Relaxed structures: TiTe2

In TiTe2, one Ti atom in 9 was replaced by Co or Ir. All runs used one cell of 27 atoms, in which the atoms and the lattice relaxed.

TiTe2 (P-3m1), relaxed in r2SCAN+rVV10:
{"group": "P-3m1", "cell": {"a": 3.783, "c": 6.605}, "sites": [["Te", "2d", "1/3", "2/3", 0.2568], ["Ti", "1a", 0, 0, 0]]}

Co substituting for Ti in TiTe2 (P-3m1), 1 in 9, relaxed in r2SCAN+rVV10:
{"group": "R-3m", "cell": {"a": 11.325, "c": 19.642}, "sites": [["Co", "3a", 0, 0, 0], ["Te", "18h", 0.1057, 0.2114, 0.0814], ["Te", "18h", 0.1106, 0.5553, 0.087], ["Te", "18h", 0.1109, 0.2218, 0.7528], ["Ti", "6c", 0, 0, 0.3342], ["Ti", "18f", 0, 0.3332, 0]]}

Co substituting for Ti in TiTe2 (P-3m1), 1 in 9, relaxed in rVV10:
{"group": "R-3m", "cell": {"a": 11.457, "c": 19.704}, "sites": [["Co", "3a", 0, 0, 0], ["Te", "18h", 0.1063, 0.2126, 0.0826], ["Te", "18h", 0.1106, 0.5553, 0.0881], ["Te", "18h", 0.1108, 0.2216, 0.7538], ["Ti", "6c", 0, 0, 0.3342], ["Ti", "18f", 0, 0.3335, 0]]}

Ir substituting for Ti in TiTe2 (P-3m1), 1 in 9, relaxed in r2SCAN+rVV10:
27
Lattice="-5.6669 3.2701 6.6414 5.6669 3.2701 6.6414 0 6.5006 -6.6236" pbc="T T T"
Te -0.015 4.387 -1.682
Te -1.913 7.631 -1.661
Te 1.882 7.631 -1.661
Ti 1.922 3.355 0.012
Ti -0.015 6.518 0.047
Ti 3.847 6.654 0.015
Ti -1.92 9.779 0.048
Ti 1.889 9.779 0.048
Te -0.015 1.997 1.494
Te -1.921 5.45 1.735
Te 1.891 5.45 1.735
Te -0.015 8.689 1.742
Te -3.795 8.68 1.777
Te 3.764 8.68 1.777
Te -0.015 10.804 4.843
Te -1.895 7.626 4.943
Te 1.864 7.626 4.943
Te -0.015 4.341 4.966
Te -3.899 4.305 5.084
Te 3.868 4.305 5.084
Ti -0.015 6.546 6.643
Ti 3.715 6.625 6.654
Ti 1.789 9.924 6.656
Ir -0.015 12.743 6.676
Te -1.908 5.471 8.356
Te 1.878 5.471 8.356
Te -0.015 8.721 8.361

Ir substituting for Ti in TiTe2 (P-3m1), 1 in 9, relaxed in rVV10:
27
Lattice="-5.7466 3.3174 6.6232 5.7466 3.3174 6.6232 0 6.5807 -6.5985" pbc="T T T"
Te -0.015 4.441 -1.699
Te -1.938 7.728 -1.677
Te 1.907 7.728 -1.677
Ti 1.956 3.409 0.018
Ti -0.015 6.597 0.047
Ti 3.906 6.746 0.021
Ti -1.938 9.905 0.05
Ti 1.907 9.905 0.05
Te -0.015 2.036 1.515
Te -1.947 5.521 1.763
Te 1.916 5.521 1.763
Te -3.831 8.789 1.81
Te -0.015 8.797 1.761
Te 3.8 8.789 1.81
Te -0.015 10.936 4.798
Te -0.015 4.405 4.922
Te -1.921 7.729 4.91
Te 1.89 7.729 4.91
Te -3.941 4.375 5.046
Te 3.91 4.375 5.046
Ti -0.015 6.637 6.631
Ti 3.76 6.726 6.641
Ti 1.809 10.063 6.644
Ir -0.015 12.902 6.666
Te -1.934 5.547 8.36
Te 1.903 5.547 8.36
Te -0.015 8.837 8.37
